Relaxed structures: GeSi2N4

In GeSi2N4, one N atom in 16 (site 3 of 4) was replaced by C or O. All runs used one cell of 28 atoms, in which the atoms and the lattice relaxed.

C substituting for N (site 3 of 4) in GeSi2N4 (R3m), 1 in 16, spin-polarized, relaxed in r2SCAN (VASP):
28
Lattice="-2.7889 4.8305 0 2.7889 4.8305 0 -2.7889 1.6102 -9.2391" pbc="T T T"
Ge -2.789 4.831 -8.655
Si -2.789 8.051 -7.997
N -1.464 4.066 -7.395
N -2.789 6.36 -7.395
N 0 6.441 -7.357
N -1.325 8.896 -7.395
Si -2.789 3.223 -6.345
Si -4.181 5.634 -6.345
Si -1.397 5.634 -6.345
N -1.5 2.355 -5.299
N -2.789 4.831 -5.274
N 0 4.952 -5.299
N -1.289 7.185 -5.299
Ge -2.789 8.051 -4.646
Ge 0 6.441 -4.054
Si -2.789 4.831 -3.468
N 0 3.22 -2.751
N -1.342 5.666 -2.835
N 1.342 5.666 -2.835
N 0 7.99 -2.835
Si -1.39 2.418 -1.767
Si 0 4.825 -1.767
Si -1.399 7.249 -1.767
N 0 1.73 -0.681
N -1.291 3.965 -0.681
N 1.291 3.965 -0.681
C 0 6.441 -0.623
Ge -2.789 4.831 -0.006

C substituting for N (site 3 of 4) in GeSi2N4 (R3m), 1 in 16, spin-polarized, relaxed in PBE (Quantum ESPRESSO) (doubtful):
28
Lattice="-2.8104 4.8678 0 2.8104 4.8678 0 -2.8104 1.6226 -9.3221" pbc="T T T"
Ge -2.81 4.868 -8.73
Si -2.81 8.113 -8.075
N -1.474 4.096 -7.46
N -2.81 6.411 -7.46
N -1.336 8.964 -7.46
N 0 6.49 -7.42
Si -2.81 3.249 -6.402
Si -4.213 5.677 -6.402
Si -1.408 5.677 -6.402
N -1.512 2.372 -5.351
N 0 4.991 -5.351
N -1.298 7.24 -5.351
N -2.81 4.868 -5.324
Ge -2.81 8.113 -4.687
Ge 0 6.49 -4.091
Si -2.81 4.868 -3.502
N -1.354 5.709 -2.859
N 1.354 5.709 -2.859
N 0 8.054 -2.859
N 0 3.245 -2.771
Si -1.404 2.434 -1.781
Si 0 4.867 -1.781
Si -1.406 7.302 -1.781
N 0 1.744 -0.688
N -1.3 3.996 -0.688
N 1.3 3.996 -0.688
C 0 6.49 -0.633
Ge -2.81 4.868 -0.003

O substituting for N (site 3 of 4) in GeSi2N4 (R3m), 1 in 16, relaxed in r2SCAN (VASP):
28
Lattice="-2.7833 4.8209 0 2.7833 4.8209 0 -2.7833 1.607 -9.3709" pbc="T T T"
Ge -2.783 4.821 -8.803
Si -2.783 8.035 -7.859
N -1.47 4.063 -7.452
N -2.783 6.338 -7.452
N -1.314 8.883 -7.452
N 0 6.428 -7.436
Si -2.783 3.218 -6.408
Si -4.172 5.623 -6.408
Si -1.395 5.623 -6.408
N -1.496 2.35 -5.36
N 0 4.942 -5.36
N -1.287 7.171 -5.36
N -2.783 4.821 -5.327
Ge -2.783 8.035 -4.713
Ge 0 6.428 -4.108
Si -2.783 4.821 -3.518
N -1.344 5.652 -2.879
N 1.344 5.652 -2.879
N 0 7.979 -2.879
N 0 3.214 -2.804
Si -1.376 2.42 -1.83
Si 0 4.802 -1.83
Si -1.408 7.241 -1.83
O 0 6.428 -0.974
N 0 1.724 -0.716
N -1.291 3.959 -0.716
N 1.291 3.959 -0.716
Ge -2.783 4.821 -0.002

O substituting for N (site 3 of 4) in GeSi2N4 (R3m), 1 in 16, relaxed in PBE (Quantum ESPRESSO):
28
Lattice="-2.8087 4.8649 0 2.8087 4.8649 0 -2.8087 1.6216 -9.448" pbc="T T T"
Ge -2.809 4.865 -8.886
Si -2.809 8.108 -7.886
N -1.482 4.099 -7.516
N -2.809 6.397 -7.516
N 0 6.487 -7.495
N -1.327 8.964 -7.516
Si -2.809 3.245 -6.463
Si -4.212 5.675 -6.463
Si -1.406 5.675 -6.463
N -1.512 2.37 -5.411
N -2.809 4.865 -5.375
N 0 4.989 -5.411
N -1.297 7.235 -5.411
Ge -2.809 8.108 -4.759
Ge 0 6.487 -4.143
Si -2.809 4.865 -3.543
N -1.355 5.704 -2.896
N 1.355 5.704 -2.896
N 0 8.051 -2.896
N 0 3.243 -2.826
Si -1.388 2.442 -1.845
Si 0 4.845 -1.845
Si -1.421 7.307 -1.845
O 0 6.487 -0.95
N 0 1.74 -0.732
N -1.302 3.995 -0.732
N 1.302 3.995 -0.732
Ge -2.809 4.865 -0.011
